Relaxed structures: NbB2

One point defect at a time was put into NbB2: B vacancy; C interstitial; H interstitial. The perfect cell has 24 atoms. Its lattice was held, and the atoms relaxed.

A neutral B vacancy in NbB2 (P6/mmm), 24-atom cell, relaxed in r2SCAN (VASP):
{"group": "P-6m2", "cell": {"a": 6.206, "c": 6.638}, "sites": [["B", "1b", 0, 0, 0.5], ["B", "1c", "1/3", "2/3", 0], ["B", "1d", "1/3", "2/3", 0.5], ["B", "3j", 0.333, 0.1665, 0], ["B", "3j", 0.5006, 0.0013, 0], ["B", "3k", 0.3333, 0.1666, 0.5], ["B", "3k", 0.5004, 0.0008, 0.5], ["Nb", "2i", "2/3", "1/3", 0.2489], ["Nb", "6n", 0.1651, 0.3302, 0.247]]}

A neutral C interstitial in NbB2 (P6/mmm), 24-atom cell, relaxed in r2SCAN (VASP):
{"group": "P-6m2", "cell": {"a": 6.206, "c": 6.638}, "sites": [["B", "2g", 0, 0, 0.2635], ["B", "2i", "2/3", "1/3", 0.2341], ["B", "6n", 0.0003, 0.5001, 0.2455], ["B", "6n", 0.1719, 0.3439, 0.2414], ["C", "1b", 0, 0, 0.5], ["Nb", "1c", "1/3", "2/3", 0], ["Nb", "1d", "1/3", "2/3", 0.5], ["Nb", "3j", 0.3203, 0.1601, 0], ["Nb", "3k", 0.3692, 0.1846, 0.5]]}

A neutral C interstitial in NbB2 (P6/mmm), 24-atom cell, relaxed in PBEsol (VASP):
{"group": "P-6m2", "cell": {"a": 6.193, "c": 6.569}, "sites": [["B", "2g", 0, 0, 0.2616], ["B", "2i", "2/3", "1/3", 0.2342], ["B", "6n", 0.0002, 0.5001, 0.2456], ["B", "6n", 0.1717, 0.3435, 0.2421], ["C", "1b", 0, 0, 0.5], ["Nb", "1c", "1/3", "2/3", 0], ["Nb", "1d", "1/3", "2/3", 0.5], ["Nb", "3j", 0.3212, 0.1606, 0], ["Nb", "3k", 0.3687, 0.1844, 0.5]]}

A neutral H interstitial in NbB2 (P6/mmm), 24-atom cell, relaxed in r2SCAN (VASP):
{"group": "P-6m2", "cell": {"a": 6.206, "c": 6.638}, "sites": [["B", "2g", 0, 0, 0.2417], ["B", "2i", "2/3", "1/3", 0.2487], ["B", "6n", 0.0006, 0.5003, 0.2489], ["B", "6n", 0.1673, 0.3345, 0.248], ["H", "1b", 0, 0, 0.5], ["Nb", "1c", "1/3", "2/3", 0], ["Nb", "1d", "1/3", "2/3", 0.5], ["Nb", "3j", 0.3349, 0.1674, 0], ["Nb", "3k", 0.3403, 0.1702, 0.5]]}

A neutral H interstitial in NbB2 (P6/mmm), 24-atom cell, relaxed in PBEsol (VASP):
{"group": "P-6m2", "cell": {"a": 6.193, "c": 6.569}, "sites": [["B", "2g", 0, 0, 0.2436], ["B", "2i", "2/3", "1/3", 0.248], ["B", "6n", 0.0005, 0.5003, 0.2487], ["B", "6n", 0.1674, 0.3347, 0.2481], ["H", "1b", 0, 0, 0.5], ["Nb", "1c", "1/3", "2/3", 0], ["Nb", "1d", "1/3", "2/3", 0.5], ["Nb", "3j", 0.3343, 0.1671, 0], ["Nb", "3k", 0.3418, 0.1709, 0.5]]}
